Computed properties of PdAu3Sn2 (C2/m)

The starting structure is that of AuSn (P6_3/mmc), with 1/3 of the Sn replaced by Pd in one ordered arrangement.

How was it computed?
VASP relaxed the cell in PBE, with PBE PAW potentials (Pd, Sn_d, Au), a 450 eV cutoff, Gaussian smearing of 0.1 eV. A copy was also relaxed with the machine-learned potential PET-MAD-S 1.6.

Computing times, on virtual CPUs of a shared server
Method | k-points | One run
PBE (VASP) | 9×9×3 | 3.1 min on 12 CPUs
PET-MAD-S 1.6 | n/a | under 1 s on 1 CPU
One run is the wall time to compute the 12-atom cell from scratch, at fixed geometry with those k-points, plus any analysis of its bands, orbitals and charges, which differs between methods.

The density of states is a broadened average over interpolated bands, and can be 20% or more from the value at the Fermi level itself. The k-mesh alone can make changes of about 3% in the density of states, so its trend here is hardly resolved.

Where are the atoms?
The crystal is monoclinic (C2/m). Its primitive cell in extended XYZ format, in Å:
12
Lattice="7.3675 0.0065 0.0157 6.5479 3.3772 0.0157 1.6997 0.4133 10.1449" pbc="T T T"
Pd 14.998 3.647 7.349
Pd 0.617 0.15 2.827
Sn 10.129 2.463 6.619
Sn 5.487 1.334 3.557
Sn 6.735 1.638 9.045
Sn 8.88 2.159 1.131
Au 4.049 0.985 8.843
Au 0 0 0
Au 7.808 1.898 5.088
Au 5.473 1.331 6.426
Au 11.566 2.812 1.334
Au 10.142 2.466 3.75

What does the calculation predict?
Formation energy (eV/atom): PBE gives −0.138, PET-MAD-S 1.6 gives −0.089
Volume per atom (Å³): PBE gives 20.99, PET-MAD-S 1.6 gives 20.44
Bulk modulus (GPa): PET-MAD-S 1.6 gives 87
Density of states within 0.4 eV of E_F (states/eV per atom): PBE gives 0.39

It has no band gap in PBE.

What is known of its stability?
At 0 K, PET-MAD-S 1.6 finds a vibration that is very soft or unstable.